YScSbAsO8 (I-4m2)

YScSbAsO8 was built from YScAs2O8 (I-4m2) by replacing 50% of the As by Sb in an ordered pattern.

We optimised the atoms and lattice with plane-wave HSE06 in our DFT code, keeping the symmetry. For comparison we relaxed it with r2SCAN (our DFT code) and the machine-learned potential MACE-MPA-0.

Computing times, on virtual CPUs of a shared AMD EPYC server
Method | k-points | One run
HSE06 (our DFT code) | 6×6×6 | 69 s on 4 CPUs
r2SCAN (our DFT code) | 6×6×6 | 58 s on 1 CPU
mBJ (VASP) | 6×6×6 | not given
HISS (our DFT code) | 3×3×3 | 73 s on 1 CPU
HSE06+BSE (VASP) | 5×5×5 | not given
MACE-MPA-0 | n/a | under 1 s on 1 CPU
One run is the wall time to compute the 12-atom cell from scratch, at fixed geometry with those k-points, plus any analysis of its bands, orbitals and charges, which differs between methods. Semilocal runs correct the energies, forces and stresses of HISS (our DFT code) for a coarse k-mesh, and a single run's time leaves them out. The time of a method with +BSE in its name includes its semilocal bands and screening, but not the run whose gap it borrows.

Spin-orbit coupling is left out of the properties listed below, though the crystal holds Sb.

The crystal is tetragonal (I-4m2). Its primitive cell in extended XYZ format, in Å:
12
Lattice="-3.4727 3.4727 3.236 3.4727 -3.4727 3.236 3.4727 3.4727 -3.236" pbc="T T T"
O 0 1.381 4.485
O 1.381 0 1.987
O 3.473 2.092 1.249
O 2.092 3.473 -1.249
O 0 2.22 0.499
O -1.253 3.473 2.737
O 0 4.726 0.499
O 1.253 3.473 2.737
Sc 3.473 0 1.618
Sb 0 0 3.236
As 0 3.473 1.618
Y 0 0 0

Y has 8 O at 2.28 to 2.42 Å; Sc has 8 O at 2.12 to 2.46 Å; Sb has 4 O at 1.86 Å.

Property | HSE06 | r2SCAN | MACE-MPA-0
Band gap (eV) | 4.80 | 3.51 | n/a
Formation energy (eV/atom) | −2.331 | −2.454 | −2.392
Volume per atom (Å³) | 13.01 | 13.04 | 13.54
Bulk modulus (GPa) | n/a | n/a | 140
Harmonic-mean electron mass (m_e) | n/a | 0.562 | n/a
Shear modulus (GPa) | n/a | n/a | 56

mBJ in the program VASP disagrees on the harmonic-mean electron mass, giving 0.962 m_e. HLE16 in the program VASP disagrees on the harmonic-mean electron mass, giving 0.883 m_e. Excitons were added by the Bethe-Salpeter equation (HSE06+BSE, in VASP), on r2SCAN bands moved rigidly to the gap of HSE06. In tests, such excitons' binding energies lay 10 to 90% above those of published calculations. The ions are held still. In a polar crystal their screening weakens the real binding, at times severalfold if it is well under 1 eV. The equation's k-mesh and limited bands can put its refractive index 5% off, or 10% near the absorption edge. HSE06's gap is often 1 to 3 eV too narrow in a wide-gap crystal, and about 1 eV in a thin film, which puts the excitons too low by as much, and an index up to 15% too high. In HSE06+BSE, the lowest direct exciton's binding energy is 0.94 eV, the lowest bright exciton's energy is 4.12 eV and the mean refractive index at 589 nm is 1.99. The binding energy counts from the smallest direct gap, and that exciton is dark or weak.

At 0 K, HSE06 finds no imaginary vibration at the zone centre. Its HSE06 energy of mixing from YScAs2O8 and YScSb2O8 in the I-4m2 structure is −11 meV/atom.